Relaxed structures: Mg2CoCu3O6

In Mg2CoCu3O6, the Co atoms lie in (100) planes, which were taken in a repeating sequence of three. The spins within a plane were started parallel, and those of the three planes either along one axis (parallel or up-up-down), or as a flat spiral that turns by 120° from each plane to the next. The other atoms began with no moment. Indices refer to the conventional cell of the ordered crystal (Pm). All orders share one cell of 36 atoms and one k-mesh, with the lattice and the atoms held as they relaxed with parallel spins. The moments' sizes were free. In “120° spiral” their directions were free too, and the other orders were computed with collinear spins.

Mg2CoCu3O6 (Pm), spins parallel, relaxed in PBEsol:
{"group": "Pm", "cell": {"a": 3.107, "b": 4.026, "c": 9.3, "beta": 93.65}, "sites": [["Co", "1a", 0.8075, 0, 0.3292], ["Cu", "1a", 0.8126, 0, 0.6612], ["Cu", "1b", 0.1682, 0.5, 0.8378], ["Cu", "1b", 0.1894, 0.5, 0.1686], ["Mg", "1a", 0.6463, 0, 0.0003], ["Mg", "1b", 0.3569, 0.5, 0.5001], ["O", "1a", 0.1178, 0, 0.8507], ["O", "1a", 0.1765, 0, 0.1697], ["O", "1a", 0.4447, 0, 0.484], ["O", "1b", 0.5426, 0.5, 0.0075], ["O", "1b", 0.8587, 0.5, 0.3414], ["O", "1b", 0.8788, 0.5, 0.6495]]}

Mg2CoCu3O6 (Pm), spins parallel, relaxed in LDA (doubtful):
{"group": "Pm", "cell": {"a": 2.99, "b": 4.001, "c": 9.114, "beta": 95.3}, "sites": [["Co", "1a", 0.7981, 0, 0.3285], ["Cu", "1a", 0.7838, 0, 0.6593], ["Cu", "1b", 0.1811, 0.5, 0.8371], ["Cu", "1b", 0.1997, 0.5, 0.1714], ["Mg", "1a", 0.6723, 0, 0.0021], ["Mg", "1b", 0.3373, 0.5, 0.4977], ["O", "1a", 0.1336, 0, 0.8538], ["O", "1a", 0.2512, 0, 0.1868], ["O", "1a", 0.3678, 0, 0.4667], ["O", "1b", 0.5732, 0.5, 0.0125], ["O", "1b", 0.8369, 0.5, 0.3371], ["O", "1b", 0.8651, 0.5, 0.647]]}

Mg2CoCu3O6 (Pm), spins parallel, relaxed in r2SCAN:
{"group": "Pm", "cell": {"a": 3.115, "b": 4.053, "c": 9.346, "beta": 94.38}, "sites": [["Co", "1a", 0.8165, 0, 0.3313], ["Cu", "1a", 0.8072, 0, 0.6618], ["Cu", "1b", 0.1643, 0.5, 0.8384], ["Cu", "1b", 0.1918, 0.5, 0.1687], ["Mg", "1a", 0.6463, 0, 0.0022], ["Mg", "1b", 0.358, 0.5, 0.4992], ["O", "1a", 0.1147, 0, 0.8512], ["O", "1a", 0.1883, 0, 0.1655], ["O", "1a", 0.4203, 0, 0.4855], ["O", "1b", 0.5478, 0.5, 0.0076], ["O", "1b", 0.8575, 0.5, 0.3411], ["O", "1b", 0.8873, 0.5, 0.6476]]}

Mg2CoCu3O6 (Pm), spins up-up-down, relaxed in LDA (doubtful):
{"group": "Pm", "cell": {"a": 2.99, "b": 4.001, "c": 9.114, "beta": 95.3}, "sites": [["Co", "1a", 0.7981, 0, 0.3285], ["Cu", "1a", 0.7838, 0, 0.6593], ["Cu", "1b", 0.1811, 0.5, 0.8371], ["Cu", "1b", 0.1997, 0.5, 0.1714], ["Mg", "1a", 0.6723, 0, 0.0021], ["Mg", "1b", 0.3373, 0.5, 0.4977], ["O", "1a", 0.1336, 0, 0.8538], ["O", "1a", 0.2512, 0, 0.1868], ["O", "1a", 0.3678, 0, 0.4667], ["O", "1b", 0.5732, 0.5, 0.0125], ["O", "1b", 0.8369, 0.5, 0.3371], ["O", "1b", 0.8651, 0.5, 0.647]]}
